Relaxed structures: Co2Ga3

The amount of Hg in Co2Ga3 was varied, by putting it in place of one Ga atom (11-fold site) in cells of 30, 15 and 10 atoms. In each cell the atoms and the lattice relaxed.

Co2Ga3 (P-3m1), relaxed in PBEsol (our DFT code):
{"group": "P-3m1", "cell": {"a": 3.98, "c": 4.837}, "sites": [["Co", "2d", "1/3", "2/3", 0.1385], ["Ga", "1a", 0, 0, 0], ["Ga", "2d", "1/3", "2/3", 0.6381]]}

Co2Ga3 (P-3m1), relaxed in HSE06 (our DFT code):
{"group": "P-3m1", "cell": {"a": 3.983, "c": 4.841}, "sites": [["Co", "2d", "1/3", "2/3", 0.1403], ["Ga", "1a", 0, 0, 0], ["Ga", "2d", "1/3", "2/3", 0.6413]]}

Co2Ga3 (P-3m1), relaxed in HSE12s (our DFT code):
{"group": "P-3m1", "cell": {"a": 3.967, "c": 4.822}, "sites": [["Co", "2d", "1/3", "2/3", 0.1414], ["Ga", "1a", 0, 0, 0], ["Ga", "2d", "1/3", "2/3", 0.6429]]}

Hg substituting for Ga (11-fold site) in Co2Ga3 (P-3m1), 5.56% Hg, relaxed in r2SCAN (our DFT code):
{"group": "P31m", "cell": {"a": 6.934, "c": 9.792}, "sites": [["Co", "1a", 0, 0, 0.053], ["Co", "1a", 0, 0, 0.5747], ["Co", "2b", "1/3", "2/3", 0.0696], ["Co", "2b", "1/3", "2/3", 0.5707], ["Co", "3c", 0, 0.3341, 0.9302], ["Co", "3c", 0, 0.3437, 0.4351], ["Ga", "1a", 0, 0, 0.8147], ["Ga", "2b", "1/3", "2/3", 0.3206], ["Ga", "2b", "1/3", "2/3", 0.8201], ["Ga", "3c", 0, 0.3357, 0.6825], ["Ga", "3c", 0, 0.3443, 0.1794], ["Ga", "3c", 0, 0.666, 0.9971], ["Ga", "3c", 0, 0.6709, 0.5039], ["Hg", "1a", 0, 0, 0.311]]}

Hg substituting for Ga (11-fold site) in Co2Ga3 (P-3m1), 5.56% Hg, relaxed in PBEsol (our DFT code):
{"group": "P31m", "cell": {"a": 6.915, "c": 9.773}, "sites": [["Co", "1a", 0, 0, 0.0537], ["Co", "1a", 0, 0, 0.5751], ["Co", "2b", "1/3", "2/3", 0.0696], ["Co", "2b", "1/3", "2/3", 0.5706], ["Co", "3c", 0, 0.3346, 0.9301], ["Co", "3c", 0, 0.3436, 0.435], ["Ga", "1a", 0, 0, 0.8153], ["Ga", "2b", "1/3", "2/3", 0.3204], ["Ga", "2b", "1/3", "2/3", 0.82], ["Ga", "3c", 0, 0.3356, 0.6823], ["Ga", "3c", 0, 0.3428, 0.1794], ["Ga", "3c", 0, 0.6662, 0.9974], ["Ga", "3c", 0, 0.6712, 0.5033], ["Hg", "1a", 0, 0, 0.3118]]}

Hg substituting for Ga (11-fold site) in Co2Ga3 (P-3m1), 5.56% Hg, relaxed in HSE06 (our DFT code):
{"group": "P31m", "cell": {"a": 6.915, "c": 9.796}, "sites": [["Co", "1a", 0, 0, 0.055], ["Co", "1a", 0, 0, 0.5762], ["Co", "2b", "1/3", "2/3", 0.0711], ["Co", "2b", "1/3", "2/3", 0.5712], ["Co", "3c", 0, 0.3359, 0.9288], ["Co", "3c", 0, 0.3432, 0.4346], ["Ga", "1a", 0, 0, 0.8176], ["Ga", "2b", "1/3", "2/3", 0.3222], ["Ga", "2b", "1/3", "2/3", 0.8217], ["Ga", "3c", 0, 0.3356, 0.6812], ["Ga", "3c", 0, 0.3429, 0.1768], ["Ga", "3c", 0, 0.6672, 0.9967], ["Ga", "3c", 0, 0.6706, 0.5039], ["Hg", "1a", 0, 0, 0.3133]]}

Hg substituting for Ga (11-fold site) in Co2Ga3 (P-3m1), 5.56% Hg, relaxed in HSE12s (our DFT code):
{"group": "P31m", "cell": {"a": 6.893, "c": 9.802}, "sites": [["Co", "1a", 0, 0, 0.0504], ["Co", "1a", 0, 0, 0.5671], ["Co", "2b", "1/3", "2/3", 0.0714], ["Co", "2b", "1/3", "2/3", 0.5733], ["Co", "3c", 0, 0.3257, 0.9302], ["Co", "3c", 0, 0.338, 0.4357], ["Ga", "1a", 0, 0, 0.8091], ["Ga", "2b", "1/3", "2/3", 0.3245], ["Ga", "2b", "1/3", "2/3", 0.8236], ["Ga", "3c", 0, 0.3382, 0.6815], ["Ga", "3c", 0, 0.3466, 0.1782], ["Ga", "3c", 0, 0.6614, 0.9979], ["Ga", "3c", 0, 0.6669, 0.5033], ["Hg", "1a", 0, 0, 0.3074]]}

Hg substituting for Ga (11-fold site) in Co2Ga3 (P-3m1), 11.1% Hg, spin-polarized, relaxed in r2SCAN (our DFT code):
15
Lattice="4.0662 0 4.9644 -2.0331 3.5214 4.9644 -2.0331 -3.5214 4.9644" pbc="T T T"
Ga 0.105 0.075 5.021
Ga -2.02 3.393 5.021
Co -2.033 -1.174 5.399
Co 2.033 -1.174 5.602
Co 0 2.348 5.751
Ga 0.083 -2.414 6.781
Ga 1.934 1.135 6.781
Ga -2.017 1.279 6.781
Hg -2.033 -1.174 8.048
Ga 2.033 -1.174 7.977
Ga 0 2.348 8.176
Co 0.16 -2.287 9.297
Co 2.005 1.005 9.297
Co -2.165 1.282 9.297
Ga -0.118 0.053 9.986

Hg substituting for Ga (11-fold site) in Co2Ga3 (P-3m1), 11.1% Hg, spin-polarized, relaxed in PBEsol (our DFT code):
15
Lattice="4.0079 0 4.9233 -2.004 3.471 4.9233 -2.004 -3.471 4.9233" pbc="T T T"
Ga 0.01 0.035 4.929
Ga -1.979 3.445 4.929
Co -2.004 -1.157 5.465
Co 2.004 -1.157 5.614
Co 0 2.314 5.68
Ga 0.05 -2.348 6.705
Ga 1.95 1.131 6.705
Ga -2 1.217 6.705
Hg -2.004 -1.157 8.004
Ga 2.004 -1.157 8.026
Ga 0 2.314 8.097
Co 0.064 -2.343 9.2
Co 1.947 1.117 9.2
Co -2.01 1.227 9.2
Ga -0.035 -0.009 9.853

Hg substituting for Ga (11-fold site) in Co2Ga3 (P-3m1), 11.1% Hg, spin-polarized, relaxed in HSE06 (our DFT code) (doubtful):
15
Lattice="4.1215 0 5.0865 -2.0608 3.5694 5.0865 -2.0608 -3.5694 5.0865" pbc="T T T"
Ga 0.073 0.02 5.209
Ga -2.08 3.496 5.209
Co -2.061 -1.19 5.469
Co 2.061 -1.19 5.789
Co 0 2.38 5.804
Ga 0.094 -2.478 6.938
Ga 1.929 1.157 6.938
Ga -2.023 1.32 6.938
Hg -2.061 -1.19 8.154
Ga 2.061 -1.19 8.189
Ga 0 2.38 8.468
Co 0.073 -2.321 9.5
Co 2.075 1.097 9.5
Co -2.148 1.224 9.5
Ga -0.053 0.053 10.296

Hg substituting for Ga (11-fold site) in Co2Ga3 (P-3m1), 11.1% Hg, spin-polarized, relaxed in HSE12s (our DFT code) (doubtful):
15
Lattice="4.3103 0 5.028 -2.1552 3.7329 5.028 -2.1552 -3.7329 5.028" pbc="T T T"
Ga -0.003 0.033 5.053
Ga -2.125 3.719 5.053
Co -2.155 -1.244 5.467
Co 2.155 -1.244 5.583
Co 0 2.489 5.703
Ga 0.058 -2.537 6.952
Ga 2.085 1.218 6.952
Ga -2.142 1.318 6.952
Hg -2.155 -1.244 8.092
Ga 2.155 -1.244 8.069
Ga 0 2.489 8.153
Co 0.041 -2.508 9.502
Co 2.118 1.218 9.502
Co -2.159 1.289 9.502
Ga -0.027 -0.019 10.081

Hg substituting for Ga (11-fold site) in Co2Ga3 (P-3m1), 16.7% Hg, relaxed in r2SCAN (our DFT code):
10
Lattice="4.0087 0 0 -2.0044 3.4716 0 0 0 10.0965" pbc="T T T"
Co 0 2.314 0.563
Ga 2.004 1.157 1.677
Hg 0 2.314 3.174
Co 2.004 1.157 4.567
Ga 0 0 5.179
Co 0 2.314 5.835
Ga 2.004 1.157 6.941
Ga 0 2.314 8.261
Co 2.004 1.157 9.336
Ga 0 0 9.999

Hg substituting for Ga (11-fold site) in Co2Ga3 (P-3m1), 16.7% Hg, relaxed in PBEsol (our DFT code):
10
Lattice="3.9982 0 0 -1.9991 3.4625 0 0 0 10.0463" pbc="T T T"
Co 0 2.308 0.564
Ga 1.999 1.154 1.692
Hg 0 2.308 3.16
Co 1.999 1.154 4.527
Ga 0 0 5.135
Co 0 2.308 5.803
Ga 1.999 1.154 6.9
Ga 0 2.308 8.219
Co 1.999 1.154 9.298
Ga 0 0 9.956

Hg substituting for Ga (11-fold site) in Co2Ga3 (P-3m1), 16.7% Hg, relaxed in LDA (VASP):
10
Lattice="3.956 0 0 -1.978 3.426 0 0 0 9.982" pbc="T T T"
Co 0 2.284 0.558
Ga 1.978 1.142 1.667
Hg 0 2.284 3.139
Co 1.978 1.142 4.51
Ga 0 0 5.106
Co 0 2.284 5.775
Ga 1.978 1.142 6.858
Ga 0 2.284 8.169
Co 1.978 1.142 9.23
Ga 0 0 9.888

Hg substituting for Ga (11-fold site) in Co2Ga3 (P-3m1), 16.7% Hg, relaxed in HSE06 (our DFT code):
10
Lattice="4.0004 0 0 -2.0002 3.4644 0 0 0 10.1383" pbc="T T T"
Co 0 2.31 0.573
Ga 2 1.155 1.639
Hg 0 2.31 3.19
Co 2 1.155 4.649
Ga 0 0 5.185
Co 0 2.31 5.846
Ga 2 1.155 6.981
Ga 0 2.31 8.319
Co 2 1.155 9.343
Ga 0 0 10.036

Hg substituting for Ga (11-fold site) in Co2Ga3 (P-3m1), 16.7% Hg, relaxed in HSE12s (our DFT code):
10
Lattice="4.0111 0 0 -2.0055 3.4737 0 0 0 10.2405" pbc="T T T"
Co 0 2.316 0.56
Ga 2.006 1.158 1.724
Hg 0 2.316 3.21
Co 2.006 1.158 4.718
Ga 0 0 5.198
Co 0 2.316 5.882
Ga 2.006 1.158 7.063
Ga 0 2.316 8.359
Co 2.006 1.158 9.517
Ga 0 0 10.092
